Relaxed structures: SnZnSe2

Sheets with different numbers of (0001) layers were taken from layered SnZnSe2, stacked as in the bulk. Indices refer to the conventional cell of the ordered crystal (P63mc). Each sheet stands free in vacuum, and its atoms and in-plane lattice relaxed.

A sheet of SnZnSe2 (P63mc), 1 layer, relaxed in r2SCAN+D3(BJ):
4
Lattice="3.9805 0 0 -1.9903 3.4472 0 0 0 18.0019" pbc="T T F"
Se 0 2.298 6.544
Sn 1.99 1.149 8.017
Zn 1.99 1.149 10.865
Se 0 2.298 11.417

A sheet of SnZnSe2 (P63mc), 1 layer, relaxed in rVV10:
4
Lattice="4.0524 0 0 -2.0262 3.5095 0 0 0 18.0019" pbc="T T F"
Se 0 2.34 6.481
Sn 2.026 1.17 7.981
Zn 2.026 1.17 10.896
Se 0 2.34 11.485

A sheet of SnZnSe2 (P63mc), 2 layers, relaxed in r2SCAN+D3(BJ):
8
Lattice="3.9854 0 0 -1.9927 3.4514 0 0 0 26.0986" pbc="T T F"
Se 0 2.301 6.572
Sn 1.993 1.15 8.039
Zn 1.993 1.15 10.886
Se 0 2.301 11.422
Se 1.993 1.15 14.629
Sn 0 2.301 16.095
Zn 0 2.301 18.94
Se 1.993 1.15 19.488

A sheet of SnZnSe2 (P63mc), 2 layers, relaxed in rVV10:
8
Lattice="4.0604 0 0 -2.0302 3.5164 0 0 0 26.0986" pbc="T T F"
Se 0 2.344 6.485
Sn 2.03 1.172 7.977
Zn 2.03 1.172 10.882
Se 0 2.344 11.468
Se 2.03 1.172 14.593
Sn 0 2.344 16.087
Zn 0 2.344 18.998
Se 2.03 1.172 19.582

A sheet of SnZnSe2 (P63mc), 3 layers, relaxed in r2SCAN+D3(BJ):
12
Lattice="3.9857 0 0 -1.9928 3.4517 0 0 0 34.1953" pbc="T T F"
Se 0 2.301 6.594
Sn 1.993 1.151 8.06
Zn 1.993 1.151 10.903
Se 0 2.301 11.444
Se 1.993 1.151 14.655
Sn 0 2.301 16.118
Zn 0 2.301 18.956
Se 1.993 1.151 19.498
Se 0 2.301 22.707
Sn 1.993 1.151 24.172
Zn 1.993 1.151 27.015
Se 0 2.301 27.566

A sheet of SnZnSe2 (P63mc), 3 layers, relaxed in rVV10:
12
Lattice="4.0633 0 0 -2.0317 3.5189 0 0 0 34.1953" pbc="T T F"
Se 0 2.346 6.492
Sn 2.032 1.173 7.982
Zn 2.032 1.173 10.886
Se 0 2.346 11.472
Se 2.032 1.173 14.591
Sn 0 2.346 16.081
Zn 0 2.346 18.984
Se 2.032 1.173 19.569
Se 0 2.346 22.687
Sn 2.032 1.173 24.18
Zn 2.032 1.173 27.091
Se 0 2.346 27.673
